Relaxed structures: In3Ga2As5

One point defect at a time was put into In3Ga2As5: As vacancy (next to 3 Ga and 1 In); In vacancy (site 1 of 2); Li interstitial. The perfect cell has 30 atoms. Its lattice was held, and the atoms relaxed.

In3Ga2As5 (Cm), relaxed in r2SCAN:
{"group": "Cm", "cell": {"a": 7.251, "b": 21.036, "c": 4.19, "beta": 125.3}, "sites": [["As", "2a", 0.0164, 0, 0.0164], ["As", "4b", 0.0162, 0.3938, 0.0162], ["As", "4b", 0.4781, 0.2938, 0.978], ["Ga", "4b", 0.2453, 0.2964, 0.2453], ["In", "2a", 0.2535, 0.5, 0.2535], ["In", "4b", 0.2504, 0.1063, 0.2505]]}

In3Ga2As5 (Cm), relaxed in PBEsol:
{"group": "Cm", "cell": {"a": 7.232, "b": 20.973, "c": 4.18, "beta": 125.31}, "sites": [["As", "2a", 0.0163, 0, 0.0164], ["As", "4b", 0.0161, 0.3939, 0.0161], ["As", "4b", 0.4783, 0.2939, 0.9781], ["Ga", "4b", 0.246, 0.2964, 0.2461], ["In", "2a", 0.2527, 0.5, 0.2527], ["In", "4b", 0.25, 0.1063, 0.2501]]}

A neutral As vacancy (next to 3 Ga and 1 In) in In3Ga2As5 (Cm), 30-atom cell, spin-polarized, relaxed in r2SCAN:
29
Lattice="-4.1904 0 -5.918 -8.3807 0 5.918 2.0952 10.5182 2.959" pbc="T T T"
As -6.307 2.221 -3.035
As -2.151 6.222 -2.905
In -8.422 2.136 -1.468
In -4.182 2.216 -1.501
Ga -4.19 6.28 -1.442
In -4.218 10.48 -1.45
As -4.196 0.008 -0.076
As -8.471 4.436 -0.058
As -4.241 8.249 0.001
As -4.183 4.348 0.09
As -0.034 4.296 0.135
In -10.42 0.023 1.324
Ga -6.358 4.539 1.364
In -6.302 0.042 1.52
Ga -10.449 4.292 1.452
Ga -2.145 4.281 1.542
In -2.065 8.308 1.458
In -6.039 7.51 1.941
As -10.483 2.234 2.795
As -6.293 2.429 2.788
As -6.214 10.276 2.784
As -2.067 6.212 3.076
Ga -4.231 6.503 4.348
In -8.382 2.231 4.36
Ga -8.814 6.273 4.723
As -8.417 0.016 5.813
As -8.304 8.348 5.801
As -3.897 8.326 5.988
In -6.136 8.338 7.327

A neutral As vacancy (next to 3 Ga and 1 In) in In3Ga2As5 (Cm), 30-atom cell, spin-polarized, relaxed in PBEsol:
29
Lattice="-4.1799 0 -5.9022 -8.3597 0 5.9022 2.0899 10.4863 2.9511" pbc="T T T"
As -6.293 2.217 -3.026
As -2.153 6.213 -2.903
In -8.402 2.126 -1.463
In -4.173 2.206 -1.497
Ga -4.182 6.273 -1.435
In -4.219 10.449 -1.44
As -4.193 0.001 -0.077
As -8.453 4.43 -0.066
As -4.254 8.231 0.02
As -4.176 4.337 0.089
As -0.033 4.28 0.132
In -10.39 0.028 1.314
Ga -10.426 4.283 1.447
Ga -6.349 4.518 1.355
In -2.057 8.275 1.44
In -6.296 0.036 1.514
Ga -2.139 4.276 1.531
In -6.014 7.453 1.981
As -10.456 2.227 2.79
As -6.278 2.418 2.778
As -6.2 10.224 2.756
As -2.069 6.197 3.071
Ga -4.231 6.499 4.336
In -8.36 2.218 4.352
Ga -8.772 6.259 4.691
As -8.402 0.012 5.805
As -8.271 8.335 5.784
As -3.849 8.308 5.987
In -6.104 8.318 7.299

A neutral In vacancy (site 1 of 2) in In3Ga2As5 (Cm), 30-atom cell, relaxed in r2SCAN:
29
Lattice="-4.1904 0 -5.918 -8.3807 0 5.918 2.0952 10.5182 2.959" pbc="T T T"
As -6.3 2.198 -3.028
As -2.096 6.205 -2.843
In -4.095 2.212 -1.565
In -8.403 2.12 -1.395
Ga -4.188 6.252 -1.437
As -4.189 0 -0.112
As -4.205 8.32 -0.069
As -12.282 0 0.067
As -8.385 4.326 0.119
As -4.18 4.31 0.105
As 0 4.313 0.116
As -8.719 0 0.151
In -6.38 0 1.398
In -1.996 0 1.393
In -2 8.306 1.394
Ga -6.286 4.267 1.509
Ga -2.093 4.266 1.522
Ga -10.47 4.207 1.566
In -6.308 8.399 1.564
As -10.455 1.999 2.669
As -6.289 2.216 2.875
As -6.289 6.192 3.078
As -2.085 6.209 3.064
In -8.448 2.139 4.423
Ga -8.375 6.311 4.525
Ga -4.191 6.251 4.468
As -8.36 8.519 5.628
As -4.194 8.302 5.834
In -6.353 8.379 7.382

A neutral In vacancy (site 1 of 2) in In3Ga2As5 (Cm), 30-atom cell, relaxed in PBEsol:
29
Lattice="-4.1799 0 -5.9022 -8.3597 0 5.9022 2.0899 10.4863 2.9511" pbc="T T T"
As -6.289 2.18 -3.015
As -2.089 6.19 -2.846
In -4.069 2.195 -1.582
In -8.385 2.084 -1.378
Ga -4.175 6.239 -1.439
As -4.182 0 -0.106
As -4.199 8.306 -0.063
As -12.161 0 0.13
As -8.367 4.306 0.116
As -4.166 4.287 0.095
As 0.001 4.296 0.105
As -8.787 0 0.221
In -6.389 0 1.38
In -1.972 0 1.361
In -1.979 8.291 1.369
Ga -2.085 4.248 1.512
Ga -6.27 4.251 1.495
Ga -10.448 4.169 1.568
In -6.295 8.403 1.573
As -10.415 1.921 2.626
As -6.278 2.202 2.876
As -2.076 6.2 3.046
As -6.278 6.181 3.067
In -8.44 2.102 4.426
Ga -4.18 6.236 4.446
Ga -8.358 6.317 4.52
As -8.325 8.566 5.577
As -4.188 8.285 5.827
In -6.35 8.384 7.377

A neutral Li interstitial in In3Ga2As5 (Cm), 30-atom cell, relaxed in r2SCAN:
31
Lattice="-4.1904 0 -5.918 -8.3807 0 5.918 2.0952 10.5182 2.959" pbc="T T T"
In -6.355 0 -4.34
As -2.172 2.216 -3
As -6.359 2.254 -3.009
As -2.159 6.156 -2.767
Li -2.183 0 -1.536
In -8.45 2.265 -1.434
In -4.305 2.283 -1.411
Ga -4.262 6.23 -1.417
As -8.404 0 -0.103
As -0.078 0 -0.065
As -4.266 0 -0.031
As -4.264 8.265 -0.05
As -0.077 8.302 -0.041
As -8.443 4.343 0.185
As -4.257 4.364 0.19
As -0.063 4.362 0.192
In -10.502 0 1.414
In -6.385 0 1.544
Ga -10.536 4.288 1.543
Ga -6.359 4.294 1.549
Ga -2.166 4.288 1.542
In -2.21 8.235 1.548
In -6.355 8.253 1.525
As -6.338 2.247 2.902
As -6.348 6.176 3.144
As -2.162 6.154 3.149
In -8.415 2.294 4.481
Ga -8.441 6.23 4.502
Ga -4.263 6.224 4.508
As -4.243 8.271 5.861
In -6.32 8.224 7.44

A neutral Li interstitial in In3Ga2As5 (Cm), 30-atom cell, relaxed in PBEsol:
31
Lattice="-4.1799 0 -5.9022 -8.3597 0 5.9022 2.0899 10.4863 2.9511" pbc="T T T"
In -6.339 0 -4.334
As -6.342 2.244 -3.001
As -2.167 2.214 -2.994
As -2.155 6.139 -2.76
Li -2.178 0 -1.528
In -8.427 2.259 -1.43
In -4.293 2.271 -1.407
Ga -4.252 6.212 -1.415
As -8.38 0 -0.105
As -0.07 0 -0.059
As -4.264 0 -0.025
As -4.252 8.242 -0.05
As -0.077 8.273 -0.043
As -8.421 4.33 0.183
As -4.246 4.349 0.188
As -0.065 4.348 0.191
In -10.467 0 1.419
In -6.375 0 1.548
Ga -10.51 4.278 1.532
Ga -6.342 4.28 1.541
Ga -2.162 4.275 1.536
In -6.338 8.227 1.521
In -2.203 8.215 1.544
As -6.323 2.24 2.898
As -2.156 6.137 3.139
As -6.331 6.156 3.134
In -8.398 2.283 4.47
Ga -8.42 6.208 4.483
Ga -4.252 6.207 4.492
As -4.233 8.246 5.849
In -6.308 8.204 7.421
